Relaxed structures: Li8VO6

Biaxial strain was applied to Li8VO6 in the (0001) plane. Positive strain is tensile. Indices refer to the conventional cell of the ordered crystal (R-3). The atoms and the rest of the lattice relaxed, so that the only stress is the imposed one.

Li8VO6 (R-3), +0.75% biaxial strain in the (0001) plane, spin-polarized, relaxed in PBEsol (Quantum ESPRESSO):
{"group": "R-3", "cell": {"a": 5.352, "c": 14.725}, "sites": [["Li", "6c", 0, 0, 0.3407], ["Li", "18f", 0.0166, 0.371, 0.8825], ["O", "18f", 0.0104, 0.3068, 0.0775], ["V", "3a", 0, 0, 0]]}

Li8VO6 (R-3), +1.5% biaxial strain in the (0001) plane, spin-polarized, relaxed in PBEsol (Quantum ESPRESSO):
{"group": "R-3", "cell": {"a": 5.392, "c": 14.651}, "sites": [["Li", "6c", 0, 0, 0.3414], ["Li", "18f", 0.0174, 0.3717, 0.8826], ["O", "18f", 0.0109, 0.3062, 0.0776], ["V", "3a", 0, 0, 0]]}

Li8VO6 (R-3), +2.25% biaxial strain in the (0001) plane, spin-polarized, relaxed in PBEsol (Quantum ESPRESSO):
{"group": "R-3", "cell": {"a": 5.432, "c": 14.581}, "sites": [["Li", "6c", 0, 0, 0.3422], ["Li", "18f", 0.0182, 0.6459, 0.8828], ["O", "18f", 0.0116, 0.706, 0.0777], ["V", "3a", 0, 0, 0]]}

Li8VO6 (R-3), +2.25% biaxial strain in the (0001) plane, other dimensions held, spin-polarized, relaxed in PBEsol (Quantum ESPRESSO):
{"group": "R-3", "cell": {"a": 5.432, "c": 14.795}, "sites": [["Li", "6c", 0, 0, 0.342], ["Li", "18f", 0.0178, 0.6462, 0.8829], ["O", "18f", 0.0114, 0.7063, 0.0774], ["V", "3a", 0, 0, 0]]}
